Relaxed structures: NbSe2

In NbSe2, one Nb atom in 12 (site 1 of 2) was replaced by Al or Hf. All runs used one cell of 36 atoms, in which the atoms and the lattice relaxed.

Al substituting for Nb (site 1 of 2) in NbSe2 (P63/mmc), 1 in 12, relaxed in r2SCAN+D3(BJ):
{"group": "P-31m", "cell": {"a": 6.05, "c": 24.856}, "sites": [["Al", "1a", 0, 0, 0], ["Nb", "1b", 0, 0, 0.5], ["Nb", "2c", "1/3", "2/3", 0], ["Nb", "2d", "1/3", "2/3", 0.5], ["Nb", "2e", 0, 0, 0.2496], ["Nb", "4h", "1/3", "2/3", 0.2499], ["Se", "6k", 0, 0.3268, 0.0634], ["Se", "6k", 0, 0.3331, 0.684], ["Se", "6k", 0, 0.3333, 0.434], ["Se", "6k", 0, 0.3338, 0.8164]]}

Al substituting for Nb (site 1 of 2) in NbSe2 (P63/mmc), 1 in 12, relaxed in rVV10:
{"group": "P-31m", "cell": {"a": 6.134, "c": 25.071}, "sites": [["Al", "1a", 0, 0, 0], ["Nb", "1b", 0, 0, 0.5], ["Nb", "2c", "1/3", "2/3", 0], ["Nb", "2d", "1/3", "2/3", 0.5], ["Nb", "2e", 0, 0, 0.2494], ["Nb", "4h", "1/3", "2/3", 0.2497], ["Se", "6k", 0, 0.3275, 0.0642], ["Se", "6k", 0, 0.3331, 0.6835], ["Se", "6k", 0, 0.3333, 0.4332], ["Se", "6k", 0, 0.3339, 0.8173]]}

Al substituting for Nb (site 1 of 2) in NbSe2 (P63/mmc), 1 in 12, relaxed in HSE06+D3(BJ):
{"group": "P-31m", "cell": {"a": 5.918, "c": 23.746}, "sites": [["Al", "1a", 0, 0, 0], ["Nb", "1b", 0, 0, 0.5], ["Nb", "2c", "1/3", "2/3", 0], ["Nb", "2d", "1/3", "2/3", 0.5], ["Nb", "2e", 0, 0, 0.2499], ["Nb", "4h", "1/3", "2/3", 0.2503], ["Se", "6k", 0, 0.3276, 0.067], ["Se", "6k", 0, 0.333, 0.6806], ["Se", "6k", 0, 0.3333, 0.4304], ["Se", "6k", 0, 0.3342, 0.8193]]}

Hf substituting for Nb (site 1 of 2) in NbSe2 (P63/mmc), 1 in 12, relaxed in r2SCAN+D3(BJ):
{"group": "P-31m", "cell": {"a": 6.047, "c": 24.919}, "sites": [["Hf", "1a", 0, 0, 0], ["Nb", "1b", 0, 0, 0.5], ["Nb", "2c", "1/3", "2/3", 0], ["Nb", "2d", "1/3", "2/3", 0.5], ["Nb", "2e", 0, 0, 0.2504], ["Nb", "4h", "1/3", "2/3", 0.2505], ["Se", "6k", 0, 0.3333, 0.6835], ["Se", "6k", 0, 0.3333, 0.4341], ["Se", "6k", 0, 0.3335, 0.8156], ["Se", "6k", 0, 0.3372, 0.0663]]}

Hf substituting for Nb (site 1 of 2) in NbSe2 (P63/mmc), 1 in 12, relaxed in rVV10:
{"group": "P-31m", "cell": {"a": 6.125, "c": 25.172}, "sites": [["Hf", "1a", 0, 0, 0], ["Nb", "1b", 0, 0, 0.5], ["Nb", "2c", "1/3", "2/3", 0], ["Nb", "2d", "1/3", "2/3", 0.5], ["Nb", "2e", 0, 0, 0.2503], ["Nb", "4h", "1/3", "2/3", 0.2505], ["Se", "6k", 0, 0.3332, 0.6829], ["Se", "6k", 0, 0.3333, 0.4334], ["Se", "6k", 0, 0.3335, 0.8163], ["Se", "6k", 0, 0.3371, 0.067]]}

Hf substituting for Nb (site 1 of 2) in NbSe2 (P63/mmc), 1 in 12, relaxed in HSE06+D3(BJ):
{"group": "P-31m", "cell": {"a": 5.909, "c": 23.796}, "sites": [["Hf", "1a", 0, 0, 0], ["Nb", "1b", 0, 0, 0.5], ["Nb", "2c", "1/3", "2/3", 0], ["Nb", "2d", "1/3", "2/3", 0.5], ["Nb", "2e", 0, 0, 0.2505], ["Nb", "4h", "1/3", "2/3", 0.2507], ["Se", "6k", 0, 0.3332, 0.6802], ["Se", "6k", 0, 0.3333, 0.4304], ["Se", "6k", 0, 0.3336, 0.8187], ["Se", "6k", 0, 0.338, 0.0702]]}
